Computed properties of Sc2RuFeO6 (R3)

This crystal was built from Bi2RuFeO6 (R3; itself made from BiFeO3 by substitution) by replacing Bi by Sc.

We optimised the atoms and lattice with plane-wave PBE in Quantum ESPRESSO, keeping the symmetry. For comparison we relaxed it with the machine-learned potential SevenNet-0.

Computing times, on virtual CPUs of a shared server
Method | k-points | One run
PBE (Quantum ESPRESSO) | 7×7×7 | 6.8 min on 8 CPUs
SevenNet-0 | n/a | under 1 s on 1 CPU
One run is the wall time to compute the 10-atom cell from scratch, at fixed geometry with those k-points, plus any analysis of its bands, orbitals and charges, which differs between methods.

The density of states is a broadened average over interpolated bands, and can be 20% or more from the value at the Fermi level itself. PBE often misses the gap of magnetic compounds like this one. The spins were started parallel, and another order may lie lower.

Property | Method and value
Formation energy (eV/atom) | PBE gives −2.228
Spin moment per atom (μB) | PBE gives 0.40
Volume per atom (Å³) | PBE gives 11.19, SevenNet-0 gives 11.35
Bulk modulus (GPa) | SevenNet-0 gives 147
Density of states at E_F (states/eV per atom) | PBE gives 0.53

It has no band gap in PBE, and the states at the Fermi level are mainly Ru d and Fe d. Local-orbital PBE in the program CP2K has no result, as it didn't converge within the allowed steps.

At 0 K, SevenNet-0 finds no imaginary vibration in a supercell of 80 atoms.

The crystal is trigonal (R3). Its primitive cell in extended XYZ format, in Å:
10
Lattice="2.6096 1.5067 4.7418 -2.6096 1.5067 4.7418 0 -3.0133 4.7418" pbc="T T T"
O -1.881 0.082 6.402
O 1.012 1.588 6.402
O 0.869 -1.67 6.402
O -0.861 1.344 8.773
O 1.594 0.073 8.773
O -0.734 -1.417 8.773
Fe 0 0 10.259
Ru 0 0 2.963
Sc 0 0 7.336
Sc 0 0 0.121